Relaxed structures: Zn2SSe

Superlattices of Zn2SSe and Zn2STe were built with (001) interfaces. Each has n planes of Se and then n of Te, and n was varied. Each stands free: its atoms and lattice relaxed, so the two kinds of layer share one in-plane lattice. The two pure crystals are given unstrained, in the same structure.

Zn4S2TeSe (P-4m2), 2 + 2 superlattice, relaxed in PBEsol (GPAW):
{"group": "P-4m2", "cell": {"a": 3.97, "c": 22.285}, "sites": [["S", "1a", 0, 0, 0], ["S", "1d", 0, 0, 0.5], ["S", "2e", 0, 0, 0.2603], ["Se", "2f", 0.5, 0.5, 0.3802], ["Te", "2f", 0.5, 0.5, 0.1302], ["Zn", "2g", 0, 0.5, 0.057], ["Zn", "2g", 0, 0.5, 0.317], ["Zn", "2g", 0, 0.5, 0.5567], ["Zn", "2g", 0, 0.5, 0.7967]]}

Zn4S2TeSe (P-4m2), 3 + 3 superlattice, relaxed in PBEsol (GPAW):
{"group": "P-4m2", "cell": {"a": 3.975, "c": 33.375}, "sites": [["S", "2e", 0, 0, 0.0868], ["S", "2e", 0, 0, 0.2603], ["S", "2e", 0, 0, 0.4201], ["Se", "1c", 0.5, 0.5, 0.5], ["Se", "2f", 0.5, 0.5, 0.3403], ["Te", "1b", 0.5, 0.5, 0], ["Te", "2f", 0.5, 0.5, 0.1736], ["Zn", "2g", 0, 0.5, 0.1248], ["Zn", "2g", 0, 0.5, 0.2982], ["Zn", "2g", 0, 0.5, 0.4579], ["Zn", "2g", 0, 0.5, 0.6176], ["Zn", "2g", 0, 0.5, 0.7776], ["Zn", "2g", 0, 0.5, 0.9512]]}
